Relaxed structures: Fe2CoPd

Films of Fe2CoPd with (110) faces were cut to different thicknesses. Each has the bulk's composition, and bare surfaces. Indices refer to the conventional cell of the ordered crystal (P4/mmm). The in-plane lattice was held at the bulk's, and all atoms relaxed.

The (110) surface of Fe2CoPd (P4/mmm), 3.9 Å film, spin-polarized, relaxed in PBE (Quantum ESPRESSO):
8
Lattice="6.7443 0 0 0 3.8942 0 0 0 14.9396" pbc="T T F"
Pd 0 0 6.489
Co 3.372 0 6.522
Fe 1.903 1.947 6.608
Fe 4.842 1.947 6.608
Fe 1.903 0 8.332
Fe 4.842 0 8.332
Co 3.372 1.947 8.417
Pd 0 1.947 8.451

The (110) surface of Fe2CoPd (P4/mmm), 7.8 Å film, spin-polarized, relaxed in PBE (Quantum ESPRESSO):
16
Lattice="6.7443 0 0 0 3.8942 0 0 0 18.8189" pbc="T T F"
Pd 0 0 6.455
Co 3.372 0 6.57
Fe 1.931 1.947 6.557
Fe 4.814 1.947 6.557
Fe 1.843 0 8.419
Fe 4.901 0 8.419
Pd 0 1.947 8.404
Co 3.372 1.947 8.465
Pd 0 0 10.415
Co 3.372 0 10.354
Fe 1.843 1.947 10.4
Fe 4.901 1.947 10.4
Co 3.372 1.947 12.249
Fe 1.931 0 12.261
Fe 4.814 0 12.261
Pd 0 1.947 12.364
